Relaxed structures: Mg3Zn5S5Te3

One point defect at a time was put into Mg3Zn5S5Te3: Zn vacancy (site 3 of 5); Zn vacancy (site 4 of 5); O interstitial. The perfect cell has 48 atoms. Its lattice was held, and the atoms relaxed.

A neutral Zn vacancy (site 3 of 5) in Mg3Zn5S5Te3 (P3m1), 48-atom cell, spin-polarized, relaxed in r2SCAN:
{"group": "P31m", "cell": {"a": 7.072, "c": 26.771}, "sites": [["Mg", "1a", 0, 0, 0.7434], ["Mg", "2b", "1/3", "2/3", 0.7458], ["Mg", "3c", 0, 0.6635, 0.6249], ["Mg", "3c", 0, 0.6657, 0.1157], ["S", "1a", 0, 0, 0.4259], ["S", "1a", 0, 0, 0.6527], ["S", "1a", 0, 0, 0.8863], ["S", "2b", "1/3", "2/3", 0.4215], ["S", "2b", "1/3", "2/3", 0.656], ["S", "2b", "1/3", "2/3", 0.8858], ["S", "3c", 0, 0.6231, 0.5351], ["S", "3c", 0, 0.6684, 0.774], ["Te", "1a", 0, 0, 0.1636], ["Te", "2b", "1/3", "2/3", 0.1644], ["Te", "3c", 0, 0.6662, 0.0123], ["Te", "3c", 0, 0.6678, 0.3018], ["Zn", "1a", 0, 0, 0.2614], ["Zn", "1a", 0, 0, 0.9722], ["Zn", "2b", "1/3", "2/3", 0.2623], ["Zn", "2b", "1/3", "2/3", 0.5108], ["Zn", "2b", "1/3", "2/3", 0.9717], ["Zn", "3c", 0, 0.6678, 0.8601], ["Zn", "3c", 0, 0.6762, 0.4085]]}

A neutral Zn vacancy (site 3 of 5) in Mg3Zn5S5Te3 (P3m1), 48-atom cell, spin-polarized, relaxed in PBEsol:
{"group": "P31m", "cell": {"a": 7.024, "c": 26.663}, "sites": [["Mg", "1a", 0, 0, 0.7428], ["Mg", "2b", "1/3", "2/3", 0.7443], ["Mg", "3c", 0, 0.6651, 0.6225], ["Mg", "3c", 0, 0.6653, 0.1158], ["S", "1a", 0, 0, 0.4265], ["S", "1a", 0, 0, 0.6521], ["S", "1a", 0, 0, 0.8857], ["S", "2b", "1/3", "2/3", 0.4221], ["S", "2b", "1/3", "2/3", 0.6541], ["S", "2b", "1/3", "2/3", 0.8854], ["S", "3c", 0, 0.6371, 0.5321], ["S", "3c", 0, 0.6677, 0.7737], ["Te", "1a", 0, 0, 0.1653], ["Te", "2b", "1/3", "2/3", 0.1663], ["Te", "3c", 0, 0.6662, 0.0121], ["Te", "3c", 0, 0.6682, 0.304], ["Zn", "1a", 0, 0, 0.2628], ["Zn", "1a", 0, 0, 0.9716], ["Zn", "2b", "1/3", "2/3", 0.264], ["Zn", "2b", "1/3", "2/3", 0.5122], ["Zn", "2b", "1/3", "2/3", 0.9712], ["Zn", "3c", 0, 0.6674, 0.8596], ["Zn", "3c", 0, 0.6748, 0.4116]]}

A neutral Zn vacancy (site 4 of 5) in Mg3Zn5S5Te3 (P3m1), 48-atom cell, relaxed in r2SCAN:
{"group": "P31m", "cell": {"a": 7.072, "c": 26.771}, "sites": [["Mg", "1a", 0, 0, 0.1151], ["Mg", "1a", 0, 0, 0.6241], ["Mg", "2b", "1/3", "2/3", 0.1171], ["Mg", "2b", "1/3", "2/3", 0.626], ["Mg", "3c", 0, 0.3327, 0.7455], ["S", "1a", 0, 0, 0.5331], ["S", "1a", 0, 0, 0.7745], ["S", "2b", "1/3", "2/3", 0.5355], ["S", "2b", "1/3", "2/3", 0.774], ["S", "3c", 0, 0.3321, 0.6551], ["S", "3c", 0, 0.3339, 0.8861], ["S", "3c", 0, 0.3581, 0.4224], ["Te", "1a", 0, 0, 0.0118], ["Te", "1a", 0, 0, 0.3125], ["Te", "2b", "1/3", "2/3", 0.0131], ["Te", "2b", "1/3", "2/3", 0.3006], ["Te", "3c", 0, 0.3305, 0.1649], ["Zn", "1a", 0, 0, 0.8607], ["Zn", "2b", "1/3", "2/3", 0.4066], ["Zn", "2b", "1/3", "2/3", 0.8603], ["Zn", "3c", 0, 0.3168, 0.2633], ["Zn", "3c", 0, 0.3345, 0.508], ["Zn", "3c", 0, 0.3347, 0.9723]]}

A neutral Zn vacancy (site 4 of 5) in Mg3Zn5S5Te3 (P3m1), 48-atom cell, relaxed in PBEsol:
{"group": "P31m", "cell": {"a": 7.024, "c": 26.663}, "sites": [["Mg", "1a", 0, 0, 0.1147], ["Mg", "1a", 0, 0, 0.6228], ["Mg", "2b", "1/3", "2/3", 0.1181], ["Mg", "2b", "1/3", "2/3", 0.6245], ["Mg", "3c", 0, 0.3327, 0.7451], ["S", "1a", 0, 0, 0.5315], ["S", "1a", 0, 0, 0.7748], ["S", "2b", "1/3", "2/3", 0.5335], ["S", "2b", "1/3", "2/3", 0.7743], ["S", "3c", 0, 0.3322, 0.6543], ["S", "3c", 0, 0.3342, 0.8863], ["S", "3c", 0, 0.3542, 0.4206], ["Te", "1a", 0, 0, 0.0115], ["Te", "1a", 0, 0, 0.3184], ["Te", "2b", "1/3", "2/3", 0.0138], ["Te", "2b", "1/3", "2/3", 0.3011], ["Te", "3c", 0, 0.3284, 0.1673], ["Zn", "1a", 0, 0, 0.8611], ["Zn", "2b", "1/3", "2/3", 0.4052], ["Zn", "2b", "1/3", "2/3", 0.8606], ["Zn", "3c", 0, 0.3104, 0.2656], ["Zn", "3c", 0, 0.334, 0.5064], ["Zn", "3c", 0, 0.3357, 0.9724]]}

A neutral O interstitial in Mg3Zn5S5Te3 (P3m1), 48-atom cell, spin-polarized, relaxed in r2SCAN:
{"group": "P31m", "cell": {"a": 7.072, "c": 26.771}, "sites": [["Mg", "3c", 0, 0.2583, 0.1122], ["Mg", "3c", 0, 0.3333, 0.6275], ["Mg", "3c", 0, 0.6668, 0.7457], ["O", "1a", 0, 0, 0.1001], ["S", "3c", 0, 0.3331, 0.5357], ["S", "3c", 0, 0.3336, 0.7715], ["S", "3c", 0, 0.6653, 0.4245], ["S", "3c", 0, 0.6667, 0.6542], ["S", "3c", 0, 0.6676, 0.8823], ["Te", "3c", 0, 0.3271, 0.3024], ["Te", "3c", 0, 0.3403, 0.0087], ["Te", "3c", 0, 0.5918, 0.1677], ["Zn", "3c", 0, 0.3311, 0.4016], ["Zn", "3c", 0, 0.3335, 0.8588], ["Zn", "3c", 0, 0.659, 0.2639], ["Zn", "3c", 0, 0.6662, 0.5121], ["Zn", "3c", 0, 0.6727, 0.9695]]}

A neutral O interstitial in Mg3Zn5S5Te3 (P3m1), 48-atom cell, spin-polarized, relaxed in PBEsol:
{"group": "P31m", "cell": {"a": 7.024, "c": 26.663}, "sites": [["Mg", "3c", 0, 0.2595, 0.1124], ["Mg", "3c", 0, 0.3333, 0.6271], ["Mg", "3c", 0, 0.6669, 0.7458], ["O", "1a", 0, 0, 0.0979], ["S", "3c", 0, 0.333, 0.535], ["S", "3c", 0, 0.3337, 0.772], ["S", "3c", 0, 0.6652, 0.4243], ["S", "3c", 0, 0.6667, 0.6542], ["S", "3c", 0, 0.6677, 0.8823], ["Te", "3c", 0, 0.3271, 0.3027], ["Te", "3c", 0, 0.3413, 0.0087], ["Te", "3c", 0, 0.592, 0.1685], ["Zn", "3c", 0, 0.3311, 0.4017], ["Zn", "3c", 0, 0.3335, 0.8592], ["Zn", "3c", 0, 0.6593, 0.2642], ["Zn", "3c", 0, 0.6662, 0.5118], ["Zn", "3c", 0, 0.6736, 0.9692]]}
